Relaxed structures: BaMo3Te3

The outermost plane of Ba on both faces of a (0001) film of BaMo3Te3 was replaced by Ca, Sr or Tl. The film has 35 atoms in its cell. They relaxed, at the in-plane lattice that an earlier step gave it.

A (0001) film of BaMo3Te3, about 11 Å thick, relaxed in PBEsol:
35
Lattice="9.4263 0 0 -4.7131 8.1634 0 0 0 22.1175" pbc="T T F"
Te -1.175 2.962 6.354
Te 2.736 5.665 6.354
Te -1.561 7.7 6.354
Mo 8.037 0.205 6.569
Mo 0.873 1.1 6.569
Ba 4.713 2.721 6.594
Mo 5.23 6.857 6.569
Ba 0 5.442 8.536
Mo -0.566 1.466 8.747
Mo 3.727 6.94 8.747
Mo -3.161 7.921 8.747
Te 6.21 0.516 8.802
Te 2.055 2.528 8.802
Te 5.875 5.12 8.802
Mo 7.942 0.25 11.059
Mo 0.959 1.161 11.059
Ba 4.713 2.721 11.059
Te -1.133 3.073 11.059
Te 2.619 5.645 11.059
Mo 5.239 6.752 11.059
Te -1.485 7.608 11.059
Te 6.21 0.516 13.315
Te 2.055 2.528 13.315
Te 5.875 5.12 13.315
Mo -0.566 1.466 13.37
Mo 3.727 6.94 13.37
Mo -3.161 7.921 13.37
Ba 0 5.442 13.582
Mo 8.037 0.205 15.549
Mo 0.873 1.1 15.549
Ba 4.713 2.721 15.524
Mo 5.23 6.857 15.549
Te -1.175 2.962 15.764
Te 2.736 5.665 15.764
Te -1.561 7.7 15.764

A (0001) film of BaMo3Te3, about 11 Å thick, with Ca for the outermost Ba, relaxed in PBEsol:
35
Lattice="9.4263 0 0 -4.7131 8.1634 0 0 0 22.4113" pbc="T T F"
Te -1.338 2.916 6.541
Te 2.857 5.547 6.541
Te -1.519 7.864 6.541
Mo 8.03 0.15 6.716
Mo 0.828 1.134 6.716
Mo 5.281 6.88 6.716
Ca 4.713 2.721 7.113
Ba 0 5.442 8.616
Te 6.188 0.491 8.944
Mo -0.599 1.448 8.897
Te 2.045 2.559 8.944
Te 5.907 5.113 8.944
Mo 3.759 6.921 8.897
Mo -3.16 7.959 8.897
Mo 7.934 0.236 11.206
Mo 0.951 1.174 11.206
Ba 4.713 2.721 11.206
Te -1.145 3.065 11.206
Te 2.631 5.64 11.206
Mo 5.254 6.753 11.206
Te -1.487 7.622 11.206
Te 6.188 0.491 13.467
Mo -0.599 1.448 13.514
Te 2.045 2.559 13.467
Te 5.907 5.113 13.467
Mo 3.759 6.921 13.514
Mo -3.16 7.959 13.514
Ba 0 5.442 13.795
Ca 4.713 2.721 15.298
Mo 8.03 0.15 15.695
Mo 0.828 1.134 15.695
Mo 5.281 6.88 15.695
Te -1.338 2.916 15.87
Te 2.857 5.547 15.87
Te -1.519 7.864 15.87

A (0001) film of BaMo3Te3, about 11 Å thick, with Sr for the outermost Ba, relaxed in PBEsol:
35
Lattice="9.4263 0 0 -4.7131 8.1634 0 0 0 22.4113" pbc="T T F"
Te -1.264 2.938 6.516
Te 2.801 5.6 6.516
Te -1.537 7.789 6.516
Mo 8.033 0.174 6.715
Mo 0.847 1.12 6.715
Mo 5.259 6.87 6.715
Sr 4.713 2.721 6.928
Ba 0 5.442 8.649
Te 6.198 0.495 8.949
Mo -0.585 1.457 8.893
Te 2.043 2.548 8.949
Te 5.898 5.12 8.949
Mo 3.744 6.928 8.893
Mo -3.159 7.942 8.893
Mo 7.939 0.241 11.206
Mo 0.952 1.167 11.206
Ba 4.713 2.721 11.206
Te -1.143 3.067 11.206
Te 2.628 5.64 11.206
Mo 5.248 6.755 11.206
Te -1.485 7.62 11.206
Te 6.198 0.495 13.462
Mo -0.585 1.457 13.518
Te 2.043 2.548 13.462
Te 5.898 5.12 13.462
Mo 3.744 6.928 13.518
Mo -3.159 7.942 13.518
Ba 0 5.442 13.763
Sr 4.713 2.721 15.483
Mo 8.033 0.174 15.697
Mo 0.847 1.12 15.697
Mo 5.259 6.87 15.697
Te -1.264 2.938 15.895
Te 2.801 5.6 15.895
Te -1.537 7.789 15.895

A (0001) film of BaMo3Te3, about 11 Å thick, with Tl for the outermost Ba, relaxed in PBEsol:
35
Lattice="9.4263 0 0 -4.7131 8.1634 0 0 0 22.4113" pbc="T T F"
Te -1.133 2.964 6.533
Te 2.713 5.7 6.533
Te -1.579 7.663 6.533
Mo 8.042 0.224 6.704
Mo 0.886 1.087 6.704
Tl 4.713 2.721 6.701
Mo 5.211 6.853 6.704
Ba 0 5.442 8.678
Te 6.233 0.551 8.934
Mo -0.543 1.469 8.899
Te 2.074 2.49 8.934
Te 5.833 5.122 8.934
Mo 3.712 6.958 8.899
Mo -3.169 7.899 8.899
Mo 7.937 0.259 11.206
Mo 0.969 1.16 11.206
Ba 4.713 2.721 11.206
Te -1.116 3.077 11.206
Te 2.607 5.659 11.206
Mo 5.233 6.744 11.206
Te -1.491 7.592 11.206
Te 6.233 0.551 13.477
Mo -0.543 1.469 13.513
Te 2.074 2.49 13.477
Te 5.833 5.122 13.477
Mo 3.712 6.958 13.513
Mo -3.169 7.899 13.513
Ba 0 5.442 13.733
Mo 8.042 0.224 15.707
Mo 0.886 1.087 15.707
Tl 4.713 2.721 15.711
Mo 5.211 6.853 15.707
Te -1.133 2.964 15.879
Te 2.713 5.7 15.879
Te -1.579 7.663 15.879
